Relaxed structures: Hf2NbCN2

One point defect at a time was put into Hf2NbCN2: C vacancy; Nb vacancy; C interstitial. The perfect cell has 24 atoms. Its lattice was held, and the atoms relaxed.

A neutral C vacancy in Hf2NbCN2 (P3m1), 24-atom cell, relaxed in r2SCAN (VASP):
{"group": "P3m1", "cell": {"a": 6.408, "c": 7.783}, "sites": [["C", "3d", 0.0022, 0.5011, 0.1684], ["Hf", "1a", 0, 0, 0.6578], ["Hf", "1c", "2/3", "1/3", 0.0118], ["Hf", "3d", 0.0008, 0.5004, 0.661], ["Hf", "3d", 0.1684, 0.3368, 0.0042], ["N", "1b", "1/3", "2/3", 0.8299], ["N", "1c", "2/3", "1/3", 0.501], ["N", "3d", 0.1669, 0.3338, 0.5071], ["N", "3d", 0.3357, 0.1679, 0.8248], ["Nb", "1b", "1/3", "2/3", 0.3254], ["Nb", "3d", 0.3418, 0.1709, 0.3357]]}

A neutral C vacancy in Hf2NbCN2 (P3m1), 24-atom cell, relaxed in PBEsol (VASP):
{"group": "P3m1", "cell": {"a": 6.362, "c": 7.737}, "sites": [["C", "3d", 0.0016, 0.5008, 0.1703], ["Hf", "1a", 0, 0, 0.6593], ["Hf", "1c", "2/3", "1/3", 0.0092], ["Hf", "3d", 0.0011, 0.5006, 0.6614], ["Hf", "3d", 0.1689, 0.3378, 0.0027], ["N", "1b", "1/3", "2/3", 0.8311], ["N", "1c", "2/3", "1/3", 0.4991], ["N", "3d", 0.1662, 0.3324, 0.5026], ["N", "3d", 0.3348, 0.1674, 0.8267], ["Nb", "1b", "1/3", "2/3", 0.328], ["Nb", "3d", 0.3441, 0.1721, 0.3372]]}

A neutral Nb vacancy in Hf2NbCN2 (P3m1), 24-atom cell, relaxed in r2SCAN (VASP):
{"group": "P3m1", "cell": {"a": 6.408, "c": 7.783}, "sites": [["C", "1c", "2/3", "1/3", 0.1758], ["C", "3d", 0.1714, 0.3429, 0.1657], ["Hf", "1b", "1/3", "2/3", 0.9897], ["Hf", "1c", "2/3", "1/3", 0.6688], ["Hf", "3d", 0.1636, 0.3271, 0.65], ["Hf", "3d", 0.3288, 0.1644, 0.0164], ["N", "1a", 0, 0, 0.8219], ["N", "1b", "1/3", "2/3", 0.5106], ["N", "3d", 0.0015, 0.5007, 0.8284], ["N", "3d", 0.3457, 0.1729, 0.5182], ["Nb", "3d", 0.0241, 0.5121, 0.322]]}

A neutral Nb vacancy in Hf2NbCN2 (P3m1), 24-atom cell, relaxed in PBEsol (VASP):
{"group": "P3m1", "cell": {"a": 6.362, "c": 7.737}, "sites": [["C", "1c", "2/3", "1/3", 0.1755], ["C", "3d", 0.1709, 0.3419, 0.1696], ["Hf", "1b", "1/3", "2/3", 0.992], ["Hf", "1c", "2/3", "1/3", 0.6698], ["Hf", "3d", 0.1639, 0.3277, 0.6509], ["Hf", "3d", 0.3286, 0.1643, 0.0142], ["N", "1a", 0, 0, 0.8234], ["N", "1b", "1/3", "2/3", 0.5046], ["N", "3d", 0.0019, 0.5009, 0.8286], ["N", "3d", 0.3461, 0.1731, 0.5133], ["Nb", "3d", 0.0159, 0.508, 0.3246]]}

A neutral C interstitial in Hf2NbCN2 (P3m1), 24-atom cell, relaxed in r2SCAN (VASP):
{"group": "P3m1", "cell": {"a": 6.408, "c": 7.783}, "sites": [["C", "1b", "1/3", "2/3", 0.1627], ["C", "1b", "1/3", "2/3", 0.3439], ["C", "3d", 0.3324, 0.1662, 0.1597], ["Hf", "1a", 0, 0, 0.999], ["Hf", "1b", "1/3", "2/3", 0.6267], ["Hf", "3d", 0.3352, 0.1676, 0.6635], ["Hf", "3d", 0.5018, 0.0036, 0.9987], ["N", "1a", 0, 0, 0.5103], ["N", "1c", "2/3", "1/3", 0.8289], ["N", "3d", 0.1706, 0.3412, 0.8208], ["N", "3d", 0.5164, 0.0328, 0.5138], ["Nb", "1c", "2/3", "1/3", 0.3215], ["Nb", "3d", 0.1507, 0.3014, 0.3263]]}

A neutral C interstitial in Hf2NbCN2 (P3m1), 24-atom cell, relaxed in PBEsol (VASP):
{"group": "P3m1", "cell": {"a": 6.362, "c": 7.737}, "sites": [["C", "1b", "1/3", "2/3", 0.1673], ["C", "1b", "1/3", "2/3", 0.349], ["C", "3d", 0.3326, 0.1663, 0.1611], ["Hf", "1a", 0, 0, 0.9976], ["Hf", "1b", "1/3", "2/3", 0.6304], ["Hf", "3d", 0.335, 0.1675, 0.6637], ["Hf", "3d", 0.5014, 0.0029, 0.9972], ["N", "1a", 0, 0, 0.5081], ["N", "1c", "2/3", "1/3", 0.8287], ["N", "3d", 0.1709, 0.3419, 0.8211], ["N", "3d", 0.5168, 0.0337, 0.5078], ["Nb", "1c", "2/3", "1/3", 0.3228], ["Nb", "3d", 0.1505, 0.3009, 0.3285]]}
